Relaxed structures: AgCu2AsS4

In AgCu2AsS4, a fraction x of the S atoms was replaced by Se. Every composition used one cell of 16 atoms with 8 of these sites, and the atoms and the lattice relaxed.

AgCu2AsS4 (Fmm2), relaxed in r2SCAN (VASP):
{"group": "Fmm2", "cell": {"a": 7.819, "b": 7.82, "c": 10.162}, "sites": [["Ag", "4a", 0, 0, 0.9999], ["As", "4a", 0, 0, 0.5001], ["Cu", "8b", 0.25, 0.25, 0.2499], ["S", "8c", 0, 0.2263, 0.6337], ["S", "8d", 0.2263, 0, 0.3664]]}

AgCu2AsS4 (Fmm2), relaxed in PBEsol (GPAW):
{"group": "Fmm2", "cell": {"a": 7.725, "b": 7.727, "c": 10.241}, "sites": [["Ag", "4a", 0, 0, 0.9997], ["As", "4a", 0, 0, 0.5001], ["Cu", "8b", 0.25, 0.25, 0.25], ["S", "8c", 0, 0.2317, 0.6345], ["S", "8d", 0.2316, 0, 0.3657]]}

Ag2Cu4As2Se3S5 (Cm), relaxed in PBEsol (GPAW):
{"group": "Cm", "cell": {"a": 10.481, "b": 7.853, "c": 7.871, "beta": 90.18}, "sites": [["Ag", "2a", 0.4839, 0, 0.5115], ["Ag", "2a", 0.4903, 0.5, 0.9969], ["As", "2a", 0.4967, 0, 0.0015], ["As", "2a", 0.4988, 0.5, 0.5063], ["Cu", "4b", 0.2543, 0.2335, 0.7454], ["Cu", "4b", 0.264, 0.2526, 0.2456], ["S", "2a", 0.1291, 0, 0.7377], ["S", "4b", 0.3633, 0.2712, 0.5002], ["S", "4b", 0.3644, 0.23, 0.9945], ["Se", "2a", 0.1318, 0.5, 0.2464], ["Se", "2a", 0.1377, 0, 0.2627], ["Se", "2a", 0.1396, 0.5, 0.7655]]}

AgCu2AsSe2S2 (Fmm2), relaxed in r2SCAN (VASP):
{"group": "Fmm2", "cell": {"a": 7.999, "b": 8.012, "c": 10.495}, "sites": [["Ag", "4a", 0, 0, 0.0167], ["As", "4a", 0, 0, 0.5039], ["Cu", "8b", 0.25, 0.25, 0.2378], ["S", "8c", 0, 0.223, 0.6356], ["Se", "8d", 0.2361, 0, 0.3663]]}

AgCu2AsSe2S2 (Fmm2), relaxed in PBEsol (GPAW):
{"group": "Fmm2", "cell": {"a": 7.893, "b": 7.918, "c": 10.572}, "sites": [["Ag", "4a", 0, 0, 0.9835], ["As", "4a", 0, 0, 0.4968], ["Cu", "8b", 0.25, 0.25, 0.2622], ["S", "8d", 0.2288, 0, 0.3635], ["Se", "8c", 0, 0.2411, 0.6342]]}

AgCu2AsSe3S (Cm), relaxed in PBEsol (GPAW):
{"group": "Cm", "cell": {"a": 8.009, "b": 8.022, "c": 6.641, "beta": 126.35}, "sites": [["Ag", "2a", 0.4888, 0.5, 0.9833], ["As", "2a", 0.006, 0.5, 0.9969], ["Cu", "4b", 0.0014, 0.2643, 0.5116], ["S", "2a", 0.1046, 0.5, 0.7361], ["Se", "2a", 0.1288, 0, 0.7176], ["Se", "4b", 0.1345, 0.2602, 0.2715]]}
